Relaxed structures: Sb2SeTe2

Shear strain was applied to Sb2SeTe2 between [11-20] and [0001]. The strain is the decrease of the right angle between them, in hundredths of a radian. Indices refer to the conventional cell of the ordered crystal (R-3m). Only the atoms relaxed in the strained cells.

Sb2SeTe2 (R-3m), +0.75% shear strain between [11-20] and [0001], relaxed in PBE+D3(BJ) (VASP):
{"group": "P-1", "cell": {"a": 4.188, "b": 4.188, "c": 10.048, "alpha": 89.79, "beta": 78.18, "gamma": 60.0}, "sites": [["Sb", "2i", 0.2146, 0.8919, 0.6807], ["Se", "1g", 0, 0.5, 0.5], ["Te", "2i", 0.4309, 0.2825, 0.8599]]}

Sb2SeTe2 (R-3m), +1.5% shear strain between [11-20] and [0001], relaxed in PBE+D3(BJ) (VASP):
{"group": "P-1", "cell": {"a": 4.188, "b": 4.188, "c": 10.033, "alpha": 89.58, "beta": 78.38, "gamma": 60.0}, "sites": [["Sb", "2i", 0.2166, 0.8901, 0.6806], ["Se", "1g", 0, 0.5, 0.5], ["Te", "2i", 0.4354, 0.2783, 0.8598]]}

Sb2SeTe2 (R-3m), +2.25% shear strain between [11-20] and [0001], relaxed in PBE+D3(BJ) (VASP):
{"group": "P-1", "cell": {"a": 4.188, "b": 4.188, "c": 10.018, "alpha": 89.37, "beta": 78.58, "gamma": 60.0}, "sites": [["Sb", "2i", 0.2188, 0.8883, 0.6805], ["Se", "1g", 0, 0.5, 0.5], ["Te", "2i", 0.4401, 0.2741, 0.8596]]}
